Relaxed structures: Mg5Ni

In Mg5Ni, every Mg atom was replaced by Al or In. Each began in the structure of Mg5Ni, and the atoms and the lattice relaxed within its symmetry.

Mg5Ni (P4/mmm), relaxed in OFR2 (VASP):
{"group": "P4/mmm", "cell": {"a": 3.107, "c": 11.749}, "sites": [["Mg", "1a", 0, 0, 0], ["Mg", "2g", 0, 0, 0.3774], ["Mg", "2h", 0.5, 0.5, 0.1885], ["Ni", "1d", 0.5, 0.5, 0.5]]}

Al5Ni (P4/mmm), relaxed in OFR2 (VASP):
{"group": "P4/mmm", "cell": {"a": 2.788, "c": 11.169}, "sites": [["Al", "1a", 0, 0, 0], ["Al", "2g", 0, 0, 0.3647], ["Al", "2h", 0.5, 0.5, 0.1815], ["Ni", "1d", 0.5, 0.5, 0.5]]}

In5Ni (P4/mmm), unstable to distortion according to a learned potential, relaxed in OFR2 (VASP):
{"group": "P4/mmm", "cell": {"a": 3.106, "c": 13.697}, "sites": [["In", "1a", 0, 0, 0], ["In", "2g", 0, 0, 0.3851], ["In", "2h", 0.5, 0.5, 0.1941], ["Ni", "1d", 0.5, 0.5, 0.5]]}

In5Ni (P4/mmm), held on the lattice of Mg5Ni, relaxed in r2SCAN (VASP):
{"group": "P4/mmm", "cell": {"a": 3.129, "c": 11.797}, "sites": [["In", "1a", 0, 0, 0], ["In", "2g", 0, 0, 0.3739], ["In", "2h", 0.5, 0.5, 0.1879], ["Ni", "1d", 0.5, 0.5, 0.5]]}

In5Ni (P4/mmm), held on the lattice of Mg5Ni, relaxed in PBEsol (VASP):
{"group": "P4/mmm", "cell": {"a": 3.122, "c": 11.884}, "sites": [["In", "1a", 0, 0, 0], ["In", "2g", 0, 0, 0.3744], ["In", "2h", 0.5, 0.5, 0.188], ["Ni", "1d", 0.5, 0.5, 0.5]]}

In5Ni (P4/mmm), held on the lattice of Mg5Ni, relaxed in OFR2 (VASP):
{"group": "P4/mmm", "cell": {"a": 3.107, "c": 11.756}, "sites": [["In", "1a", 0, 0, 0], ["In", "2g", 0, 0, 0.3735], ["In", "2h", 0.5, 0.5, 0.1874], ["Ni", "1d", 0.5, 0.5, 0.5]]}
